Relaxed structures: SrPbTi2O6

The amount of Cl in SrPbTi2O6 was varied, by putting it in place of one O atom (4-fold site) in cells of 20 and 10 atoms. In each cell the atoms and the lattice relaxed.

Cl substituting for O (4-fold site) in SrPbTi2O6 (P4mm), 8.33% Cl, spin-polarized, relaxed in PBEsol (GPAW):
{"group": "Fmm2", "cell": {"a": 10.999, "b": 11.037, "c": 8.803}, "sites": [["Cl", "4a", 0, 0, 0.2449], ["O", "4a", 0, 0, 0.7369], ["O", "8b", 0.25, 0.25, 0.2526], ["O", "16e", 0.1251, 0.1234, 0.9899], ["O", "16e", 0.127, 0.1254, 0.5058], ["Pb", "8c", 0, 0.2492, 0.6693], ["Sr", "8d", 0.2452, 0, 0.6968], ["Ti", "4a", 0, 0, 0.5147], ["Ti", "4a", 0, 0, 0.9485], ["Ti", "8b", 0.25, 0.25, 0.4552]]}

Cl substituting for O (4-fold site) in SrPbTi2O6 (P4mm), 16.7% Cl, spin-polarized, relaxed in PBEsol (GPAW):
10
Lattice="5.1005 0 0 0 -3.8835 3.8835 0 -3.8847 -3.8847" pbc="T T T"
Sr 0.901 -3.885 -3.868
Ti 2.696 -5.826 -1.926
Cl 5.072 -5.826 -1.926
O 2.466 -3.857 -1.926
Ti 3.051 -1.942 -1.925
O 4.798 -1.942 -1.925
O 2.466 -5.827 0.044
Pb 1.06 -3.884 0.017
O 2.466 -1.941 -0.011
O 2.466 -3.911 1.959
